Relaxed structures: Ge3C

Shear strain was applied to Ge3C between [11-20] and [1-100]. The strain is the decrease of the right angle between them, in hundredths of a radian. Only the atoms relaxed in the strained cells.

Ge3C (P3m1), +1.12% shear strain between [11-20] and [1-100], relaxed in PBE (GPAW):
8
Lattice="1.8489 3.1819 0 1.8134 -3.1614 0 0 0 -12.2291" pbc="T T T"
C 0.002 0 -11.337
Ge 1.827 -1.047 -10.758
Ge 1.835 -1.047 -8.266
Ge 3.66 0.02 -7.225
Ge 0.006 0 -4.789
Ge 1.83 1.068 -3.725
C 1.832 1.068 -1.702
Ge 3.657 0.02 -1.115

Ge3C (P3m1), +2.25% shear strain between [11-20] and [1-100], relaxed in PBE (GPAW):
8
Lattice="1.8668 3.1922 0 1.7955 -3.151 0 0 0 -12.2291" pbc="T T T"
C 0.004 0 -11.337
Ge 1.822 -1.038 -10.76
Ge 1.839 -1.038 -8.267
Ge 3.658 0.04 -7.225
Ge 0.012 0.001 -4.789
Ge 1.829 1.079 -3.723
C 1.834 1.079 -1.701
Ge 3.651 0.041 -1.115

Ge3C (P3m1), +3.38% shear strain between [11-20] and [1-100], relaxed in PBE (GPAW):
8
Lattice="1.8847 3.2026 0 1.7775 -3.1407 0 0 0 -12.2291" pbc="T T T"
C 0.005 0.001 -11.337
Ge 1.817 -1.029 -10.762
Ge 1.844 -1.028 -8.269
Ge 3.658 0.06 -7.225
Ge 0.018 0.003 -4.788
Ge 1.829 1.091 -3.721
C 1.834 1.09 -1.7
Ge 3.645 0.061 -1.114
